Relaxed structures: HfTe2

In HfTe2 at 1 GPa, every Te atom was replaced by S or Se. Each began in the structure of HfTe2, and the atoms and the lattice relaxed at 1 GPa within its symmetry.

HfTe2 (P-3m1), at 1 GPa, relaxed in LDA (GPAW):
{"group": "P-3m1", "cell": {"a": 3.8, "c": 6.41}, "sites": [["Hf", "1a", 0, 0, 0], ["Te", "2d", "1/3", "2/3", 0.2776]]}

HfTe2 (P-3m1), at 1 GPa, relaxed in r2SCAN+rVV10 (VASP):
{"group": "P-3m1", "cell": {"a": 3.946, "c": 6.63}, "sites": [["Hf", "1a", 0, 0, 0], ["Te", "2d", "1/3", "2/3", 0.2637]]}

HfTe2 (P-3m1), at 1 GPa, relaxed in optB88-vdW (CP2K):
{"group": "P-3m1", "cell": {"a": 3.976, "c": 6.71}, "sites": [["Hf", "1a", 0, 0, 0], ["Te", "2d", "1/3", "2/3", 0.2628]]}

HfS2 (P-3m1), at 1 GPa, relaxed in r2SCAN+D3(BJ) (our DFT code):
{"group": "P-3m1", "cell": {"a": 3.614, "c": 5.757}, "sites": [["Hf", "1a", 0, 0, 0], ["S", "2d", "1/3", "2/3", 0.2498]]}

HfS2 (P-3m1), at 1 GPa, relaxed in rVV10 (VASP):
{"group": "P-3m1", "cell": {"a": 3.649, "c": 5.742}, "sites": [["Hf", "1a", 0, 0, 0], ["S", "2d", "1/3", "2/3", 0.2536]]}

HfS2 (P-3m1), at 1 GPa, relaxed in HSE06+D3(BJ) (our DFT code):
{"group": "P-3m1", "cell": {"a": 3.583, "c": 5.602}, "sites": [["Hf", "1a", 0, 0, 0], ["S", "2d", "1/3", "2/3", 0.258]]}

HfS2 (P-3m1), at 1 GPa, relaxed in optB88-vdW (CP2K):
{"group": "P-3m1", "cell": {"a": 3.605, "c": 5.681}, "sites": [["Hf", "1a", 0, 0, 0], ["S", "2d", "1/3", "2/3", 0.2546]]}

HfSe2 (P-3m1), at 1 GPa, relaxed in rVV10 (VASP):
{"group": "P-3m1", "cell": {"a": 3.777, "c": 6.106}, "sites": [["Hf", "1a", 0, 0, 0], ["Se", "2d", "1/3", "2/3", 0.2606]]}

HfSe2 (P-3m1), at 1 GPa, relaxed in HSE06+D3(BJ) (our DFT code):
{"group": "P-3m1", "cell": {"a": 3.685, "c": 5.907}, "sites": [["Hf", "1a", 0, 0, 0], ["Se", "2d", "1/3", "2/3", 0.2663]]}

HfSe2 (P-3m1), at 1 GPa, relaxed in optB88-vdW (CP2K):
{"group": "P-3m1", "cell": {"a": 3.74, "c": 6.105}, "sites": [["Hf", "1a", 0, 0, 0], ["Se", "2d", "1/3", "2/3", 0.2584]]}
